Relaxed structures: MgPd2

Films of MgPd2 were cut with (001), (010) or (100) faces. Each has the bulk's composition, and bare surfaces. The in-plane lattice was held at the bulk's, and all atoms relaxed.

The (001) surface of MgPd2 (Pnma), 12.2 Å film, relaxed in r2SCAN:
18
Lattice="5.483 0 0 0 4.133 0 0 0 23.9594" pbc="T T F"
Pd 0.933 1.033 6.646
Mg 3.7 1.033 6.743
Pd 2.319 3.1 7.827
Pd 5.051 3.1 7.961
Mg 0.865 1.033 9.196
Pd 3.565 1.033 9.364
Pd 1.865 3.1 10.573
Mg 4.551 3.1 10.719
Pd 0.351 1.033 11.866
Pd 3.093 1.033 12.094
Mg 1.809 3.1 13.24
Pd 4.606 3.1 13.387
Pd 0.824 1.033 14.596
Mg 3.607 1.033 14.764
Pd 2.309 3.1 15.998
Pd 5.06 3.1 16.132
Mg 0.959 1.033 17.217
Pd 3.674 1.033 17.314

The (001) surface of MgPd2 (Pnma), 12.2 Å film, relaxed in PBEsol:
18
Lattice="5.4648 0 0 0 4.0798 0 0 0 23.9594" pbc="T T F"
Pd 0.899 1.02 6.66
Mg 3.65 1.02 6.701
Pd 2.278 3.06 7.843
Pd 5 3.06 7.946
Mg 0.855 1.02 9.206
Pd 3.543 1.02 9.337
Pd 1.903 3.06 10.579
Mg 4.576 3.06 10.717
Pd 0.418 1.02 11.898
Pd 3.151 1.02 12.061
Mg 1.844 3.06 13.242
Pd 4.636 3.06 13.381
Pd 0.81 1.02 14.623
Mg 3.587 1.02 14.753
Pd 2.268 3.06 16.014
Pd 5.011 3.06 16.116
Mg 0.917 1.02 17.258
Pd 3.631 1.02 17.299

The (010) surface of MgPd2 (Pnma), 8.2 Å film, relaxed in r2SCAN:
24
Lattice="8.0976 0 0 0 5.483 0 0 0 19.1194" pbc="T T F"
Mg 7.301 1.032 6.38
Mg 4.845 3.774 6.38
Pd 1.816 0.237 6.535
Pd 4.505 1.014 6.537
Pd 2.232 2.979 6.535
Pd 7.642 3.756 6.537
Pd 5.979 2.462 8.415
Pd 6.167 5.203 8.415
Pd 0.596 1.841 8.515
Pd 3.453 4.583 8.515
Mg 3.23 1.793 8.619
Mg 0.819 4.535 8.619
Mg 7.279 0.948 10.5
Mg 4.868 3.69 10.5
Pd 4.644 0.9 10.605
Pd 7.502 3.642 10.605
Pd 1.93 0.28 10.704
Pd 2.119 3.021 10.704
Pd 0.456 1.727 12.583
Pd 5.865 2.504 12.585
Pd 3.593 4.469 12.583
Pd 6.281 5.246 12.585
Mg 3.252 1.71 12.739
Mg 0.796 4.451 12.739

The (010) surface of MgPd2 (Pnma), 8.2 Å film, relaxed in PBEsol:
24
Lattice="8.109 0 0 0 5.4648 0 0 0 19.1194" pbc="T T F"
Mg 7.321 1.02 6.394
Mg 4.843 3.752 6.394
Pd 1.834 0.25 6.574
Pd 4.499 1.005 6.584
Pd 2.22 2.982 6.574
Pd 7.665 3.738 6.584
Pd 6.005 2.432 8.414
Pd 6.158 5.164 8.414
Pd 0.6 1.852 8.524
Pd 3.454 4.585 8.524
Mg 3.228 1.802 8.645
Mg 0.826 4.535 8.645
Mg 7.283 0.93 10.474
Mg 4.881 3.662 10.474
Pd 4.655 0.88 10.595
Pd 7.509 3.612 10.595
Pd 1.951 0.301 10.705
Pd 2.104 3.033 10.705
Pd 0.444 1.727 12.535
Pd 5.889 2.482 12.546
Pd 3.61 4.459 12.535
Pd 6.275 5.215 12.546
Mg 3.266 1.712 12.725
Mg 0.788 4.445 12.725

The (100) surface of MgPd2 (Pnma), 10.9 Å film, relaxed in r2SCAN:
24
Lattice="4.133 0 0 0 8.0976 0 0 0 23.0591" pbc="T T F"
Pd 1.033 2.129 6.584
Mg 1.033 4.823 6.969
Pd 1.033 7.484 7.04
Mg 3.1 0.79 7.852
Pd 3.1 3.424 7.967
Pd 3.1 6.13 8.308
Pd 1.033 1.897 9.231
Pd 1.033 4.643 9.619
Mg 1.033 7.293 9.684
Mg 3.1 3.254 10.64
Pd 3.1 0.593 10.704
Pd 3.1 5.959 11.104
Pd 1.033 2.138 11.955
Mg 1.033 4.843 12.419
Pd 1.033 7.504 12.355
Mg 3.1 0.805 13.375
Pd 3.1 3.455 13.44
Pd 3.1 6.201 13.828
Pd 1.033 1.967 14.751
Pd 1.033 4.674 15.092
Mg 1.033 7.308 15.207
Pd 3.1 0.613 16.02
Mg 3.1 3.275 16.09
Pd 3.1 5.968 16.475

The (100) surface of MgPd2 (Pnma), 10.9 Å film, relaxed in PBEsol:
24
Lattice="4.0798 0 0 0 8.109 0 0 0 23.0591" pbc="T T F"
Pd 1.02 2.109 6.654
Mg 1.02 4.819 6.928
Pd 1.02 7.486 7.029
Mg 3.06 0.783 7.889
Pd 3.06 3.425 8.001
Pd 3.06 6.121 8.279
Pd 1.02 1.93 9.289
Pd 1.02 4.667 9.585
Mg 1.02 7.316 9.667
Pd 3.06 0.61 10.733
Mg 3.06 3.27 10.67
Pd 3.06 5.992 11.057
Pd 1.02 2.117 12.002
Pd 1.02 7.499 12.326
Mg 1.02 4.839 12.39
Mg 3.06 0.793 13.393
Pd 3.06 3.442 13.475
Pd 3.06 6.179 13.77
Pd 1.02 1.988 14.78
Pd 1.02 4.684 15.058
Mg 1.02 7.326 15.17
Pd 3.06 0.623 16.03
Mg 3.06 3.29 16.131
Pd 3.06 6 16.405
